Orthorhombic Al2B3As3Sb2 from first principles

The starting structure is that of BAs (F-43m), with 2/5 of the B replaced by Al and 2/5 of the As replaced by Sb in one ordered arrangement.

How was it computed?
r2SCAN: meta-GGA DFT (VASP), gave the structure
PBEsol: plane-wave DFT (VASP), relaxed for itself
PET-OMat-S: machine-learned potential, relaxed for itself

Computing times, on virtual CPUs of a shared Intel Xeon server
Method | k-points | One run
r2SCAN (VASP) | 9×9×9 | 3.8 min on 4 CPUs
PBEsol (VASP) | 9×9×9 | 5.2 min on 1 CPU
SCAN+rVV10 (VASP) | 9×9×9 | 3.7 min on 4 CPUs
HSE06 (VASP) | 8×8×8 | 35 min on 16 CPUs
PET-OMat-S | n/a | under 1 s on 1 CPU
One run is the wall time to compute the 10-atom cell from scratch, at fixed geometry with those k-points, plus any analysis of its bands, orbitals and charges, which differs between methods. HSE06 (VASP) takes its exact exchange from every second k-point along each axis.

The density of states is a broadened average over interpolated bands, and can be 20% or more from the value at the Fermi level itself.

Where are the atoms?
The crystal is orthorhombic (Imm2). Its primitive cell in extended XYZ format, in Å:
10
Lattice="0 3.7086 0 3.7589 0 0 -1.8795 1.8543 -13.7807" pbc="T T T"
B 1.879 3.709 -4.304
B 0 1.854 -6.569
B 0 1.854 -12.331
Al 1.879 3.709 -9.666
Al 0 1.854 -1.648
As 1.879 1.854 -3.158
As 0 3.709 -5.432
As 0 3.709 -11.178
Sb 1.879 1.854 -13.636
Sb 1.879 1.854 -7.873

What does the calculation predict?
Method | Formation energy (eV/atom) | Volume per atom (Å³) | Bulk modulus (GPa) | Density of states at E_F (states/eV per atom)
r2SCAN | 0.110 | 19.21 | n/a | 0.05
PBEsol | 0.197 | 18.86 | n/a | 0.22
PET-OMat-S | 0.176 | 19.54 | 82 | n/a

It has no band gap in r2SCAN.

What is known of its stability?
At 0 K, PET-OMat-S finds no imaginary vibration in a supercell of 40 atoms. In r2SCAN it is unstable against its elements.